Relaxed structures: In2Te3

In In2Te3, one In atom in 14 was replaced by Ga or Ge. All runs used one cell of 35 atoms, in which the atoms and the lattice relaxed.

In2Te3 (R-3m), relaxed in rVV10:
{"group": "R-3m", "cell": {"a": 4.387, "c": 28.968}, "sites": [["In", "6c", 0, 0, 0.4012], ["Te", "3a", 0, 0, 0], ["Te", "6c", 0, 0, 0.2125]]}

Ga substituting for In in In2Te3 (R-3m), 1 in 14, relaxed in rVV10:
{"group": "R3", "cell": {"a": 11.572, "c": 28.927}, "sites": [["Ga", "3a", 0, 0, 0.12], ["In", "3a", 0, 0, 0.3131], ["In", "9b", 0.0471, 0.2388, 0.9797], ["In", "9b", 0.0505, 0.2392, 0.7821], ["In", "9b", 0.1377, 0.7081, 0.3137], ["In", "9b", 0.1432, 0.715, 0.1151], ["Te", "3a", 0, 0, 0.5021], ["Te", "3a", 0, 0, 0.7147], ["Te", "3a", 0, 0, 0.9266], ["Te", "9b", 0.042, 0.2357, 0.5931], ["Te", "9b", 0.0459, 0.2292, 0.1666], ["Te", "9b", 0.046, 0.2374, 0.3813], ["Te", "9b", 0.1425, 0.7144, 0.9266], ["Te", "9b", 0.1432, 0.7147, 0.7141], ["Te", "9b", 0.1444, 0.7176, 0.5023]]}

Ga substituting for In in In2Te3 (R-3m), 1 in 14, relaxed in HSE06+D3(BJ):
{"group": "R3", "cell": {"a": 11.096, "c": 28.202}, "sites": [["Ga", "3a", 0, 0, 0.2602], ["In", "3a", 0, 0, 0.4562], ["In", "9b", 0.047, 0.2382, 0.1229], ["In", "9b", 0.0503, 0.239, 0.925], ["In", "9b", 0.1382, 0.7082, 0.4566], ["In", "9b", 0.1439, 0.7156, 0.2579], ["Te", "3a", 0, 0, 0.0699], ["Te", "3a", 0, 0, 0.6447], ["Te", "3a", 0, 0, 0.8575], ["Te", "9b", 0.0419, 0.2361, 0.7366], ["Te", "9b", 0.0453, 0.2273, 0.3085], ["Te", "9b", 0.0477, 0.238, 0.5242], ["Te", "9b", 0.1425, 0.7145, 0.0701], ["Te", "9b", 0.144, 0.7175, 0.6446], ["Te", "9b", 0.1454, 0.7141, 0.8574]]}

Ge substituting for In in In2Te3 (R-3m), 1 in 14, relaxed in rVV10:
{"group": "R3", "cell": {"a": 11.582, "c": 28.948}, "sites": [["Ge", "3a", 0, 0, 0.8295], ["In", "3a", 0, 0, 0.0278], ["In", "9b", 0.0474, 0.2401, 0.6943], ["In", "9b", 0.052, 0.2408, 0.4969], ["In", "9b", 0.1396, 0.7088, 0.0275], ["In", "9b", 0.1436, 0.7176, 0.83], ["Te", "3a", 0, 0, 0.2162], ["Te", "3a", 0, 0, 0.4297], ["Te", "3a", 0, 0, 0.6417], ["Te", "9b", 0.0422, 0.2354, 0.0959], ["Te", "9b", 0.0423, 0.2358, 0.3072], ["Te", "9b", 0.0447, 0.225, 0.8817], ["Te", "9b", 0.1364, 0.7175, 0.4271], ["Te", "9b", 0.1422, 0.7136, 0.6411], ["Te", "9b", 0.1451, 0.7193, 0.2168]]}

Ge substituting for In in In2Te3 (R-3m), 1 in 14, relaxed in r2SCAN+D3(BJ):
{"group": "R3", "cell": {"a": 11.274, "c": 29.49}, "sites": [["Ge", "3a", 0, 0, 0.8842], ["In", "3a", 0, 0, 0.6847], ["In", "9b", 0.0398, 0.8041, 0.3522], ["In", "9b", 0.0548, 0.8104, 0.5522], ["In", "9b", 0.138, 0.4215, 0.6855], ["In", "9b", 0.1481, 0.4272, 0.8864], ["Te", "3a", 0, 0, 0.066], ["Te", "3a", 0, 0, 0.2843], ["Te", "3a", 0, 0, 0.5032], ["Te", "9b", 0.045, 0.8084, 0.7366], ["Te", "9b", 0.052, 0.7988, 0.9534], ["Te", "9b", 0.056, 0.8132, 0.1686], ["Te", "9b", 0.1345, 0.435, 0.2855], ["Te", "9b", 0.1388, 0.4329, 0.0695], ["Te", "9b", 0.1509, 0.4432, 0.5026]]}
